Triclinic Cs3KLi4O4 from first principles

This crystal was built from RbHO (Cmc21) by replacing Rb by K, then replacing 75% of the K by Cs in an ordered pattern, then replacing H by Li.

How was it computed?
Structure relaxed by r2SCAN in our DFT code. Also run on that structure: G0W0@r2SCAN (VASP).

Computing times, on virtual CPUs of a shared AMD EPYC server
Method | k-points | One run
r2SCAN (our DFT code) | 4×4×4 | 2.2 min on 1 CPU
r2SCAN (our DFT code, second run) | 4×4×4 | 72 s on 1 CPU
HSE06 (VASP) | 2×2×2 | not given
HSE12s (our DFT code) | 2×2×2 | 48 s on 1 CPU
G0W0@r2SCAN (VASP) | 3×2×2 | not given
evGW@r2SCAN (VASP) | 2×2×2 | not given
One run is the wall time to compute the 12-atom cell from scratch, at fixed geometry with those k-points, plus any analysis of its bands, orbitals and charges, which differs between methods.

An atom moved by 1.9 Å as the cell relaxed, so its bonds may not be those that it was built with. The cell's proportions changed by 29% as it relaxed. The G0W0@r2SCAN gap is rough, as its basis and k-mesh aren't fully converged.

What does the calculation predict?
Property | r2SCAN | G0W0@r2SCAN
Band gap (eV) | 1.97 | 3.09
Formation energy (eV/atom) | −1.431 | n/a
Volume per atom (Å³) | 24.99 | n/a

In r2SCAN the gap is direct; the valence edge is mainly O p. evGW@r2SCAN tends to overestimate gaps. The self-consistent evGW@r2SCAN in the program VASP gives a band gap of 3.82 eV. Local-orbital PBEsol in the program CP2K has no result, as its relaxation didn't settle in 14 steps.

What is known of its stability?
At 0 K, r2SCAN finds a vibration that is very soft or unstable.

Where are the atoms?
The crystal is triclinic, P1 (No. 1), with a = 6.002 Å, b = 7.474 Å, c = 7.480 Å, α = 91.0°, β = 103.5°, γ = 112.3°. Its sites are Li (0.000, 0.515, 0.959), (0.991, 0.033, 0.486), (0.986, 0.265, 0.207), (0.010, 0.789, 0.738); O (0.777, 0.322, 0.034), (0.785, 0.845, 0.579), (0.224, 0.719, 0.896), (0.193, 0.211, 0.382); Cs (0.425, 0.481, 0.718), (0.418, 0.990, 0.233), (0.595, 0.543, 0.255); K (0.597, 0.009, 0.788).